Crystal record: Zn3STe2 (Cm)

The starting structure is that of ZnTe (F-43m), with 1/3 of the Te replaced by S in one ordered arrangement.

Structure relaxed by PBE in the program Quantum ESPRESSO. Also run on that structure: the hybrid HSE06@PBE (GPAW). Relaxed separately: the machine-learned potential PET-MAD-S 1.6.

Computing times, on virtual CPUs of a shared server
Method | k-points | One run
PBE (Quantum ESPRESSO) | 5×5×4 | not given
GLLB-SC (GPAW) | 5×5×4 | 5.3 min on 2 CPUs
HSE06@PBE (GPAW) | 3×3×2 | 3.8 min on 4 CPUs
PET-MAD-S 1.6 | n/a | under 1 s on 1 CPU
One run is the wall time to compute the 12-atom cell from scratch, at fixed geometry with those k-points, plus any analysis of its bands, orbitals and charges, which differs between methods.

Spin-orbit coupling is left out of the properties listed below, though the crystal holds Te. The formation energy's elemental references include the S8 molecule.

The crystal is monoclinic (Cm). Its primitive cell in fractional coordinates:
a, b, c = 7.273, 7.273, 7.267 Å; α, β, γ = 99.53°, 99.53°, 120.05°
S 0.7079 0.377 0.1266
S 0.377 0.7079 0.1266
Zn 0.9162 0.9162 0.744
Zn 0.593 0.2606 0.7805
Zn 0.7175 0.0802 0.2323
Zn 0.2606 0.593 0.7805
Zn 0.4339 0.4339 0.2331
Zn 0.0802 0.7175 0.2323
Te 0.214 0.8715 0.6226
Te 0.8715 0.214 0.6226
Te 0.0405 0.0405 0.1261
Te 0.5378 0.5378 0.6228

At 0 K, PET-MAD-S 1.6 finds no imaginary vibration at the zone centre.

Property | Method and value
Band gap (eV) | PBE gives 0.60, HSE06@PBE gives 1.37
Formation energy (eV/atom) | PBE gives −0.527, PET-MAD-S 1.6 gives −0.685
Volume per atom (Å³) | PBE gives 26.16, PET-MAD-S 1.6 gives 25.31
Bulk modulus (GPa) | PET-MAD-S 1.6 gives 54
Harmonic-mean electron mass (m_e) | PBE gives 0.103

In PBE the gap is direct; the valence edge is mainly Te p. The force field Stillinger-Weber disagrees on the bulk modulus, giving 85 GPa.